Relaxed structures: FeNiB2

Films of FeNiB2 with (010) faces were cut to different thicknesses. Each has the bulk's composition, and bare surfaces. Indices refer to the conventional cell of the ordered crystal (Pmn21). The in-plane lattice was held at the bulk's, and all atoms relaxed.

The (010) surface of FeNiB2 (Pmn21), 5.2 Å film, relaxed in PBE (VASP) (doubtful):
8
Lattice="3.9637 0 0 0 3.0729 0 0 0 17.4318" pbc="T T F"
Ni 1.473 0 6.685
B 3.487 0 7.31
B 0.445 1.536 7.494
Fe 2.522 1.536 8.308
Fe 0.54 0 9.124
B 2.427 0 9.938
B 1.505 1.536 10.122
Ni 3.455 1.536 10.747

The (010) surface of FeNiB2 (Pmn21), 10.4 Å film, relaxed in PBE (VASP) (doubtful):
16
Lattice="3.9637 0 0 0 3.0729 0 0 0 22.6316" pbc="T T F"
Ni 1.46 0 6.684
B 3.466 0 7.305
B 0.418 1.536 7.5
Fe 2.507 1.536 8.326
Fe 0.523 0 9.099
B 2.478 0 9.783
B 1.511 1.536 10.126
Ni 3.492 1.536 10.927
Ni 1.51 0 11.704
B 3.493 0 12.505
B 0.497 1.536 12.849
Fe 2.504 1.536 13.532
Fe 0.525 0 14.306
B 2.4 0 15.131
B 1.484 1.536 15.326
Ni 3.441 1.536 15.948

The (010) surface of FeNiB2 (Pmn21), 15.6 Å film, relaxed in PBE (VASP) (doubtful):
24
Lattice="3.9637 0 0 0 3.0729 0 0 0 27.8314" pbc="T T F"
Ni 1.452 0 6.685
B 3.459 0 7.308
B 0.411 1.536 7.502
Fe 2.5 1.536 8.327
Fe 0.513 0 9.104
B 2.47 0 9.782
B 1.504 1.536 10.125
Ni 3.485 1.536 10.935
Ni 1.509 0 11.707
B 3.49 0 12.497
B 0.487 1.536 12.853
Fe 2.503 1.536 13.551
Fe 0.521 0 14.28
B 2.469 0 14.979
B 1.508 1.536 15.334
Ni 3.49 1.536 16.124
Ni 1.503 0 16.896
B 3.486 0 17.707
B 0.488 1.536 18.05
Fe 2.495 1.536 18.727
Fe 0.518 0 19.504
B 2.393 0 20.329
B 1.477 1.536 20.523
Ni 3.434 1.536 21.146
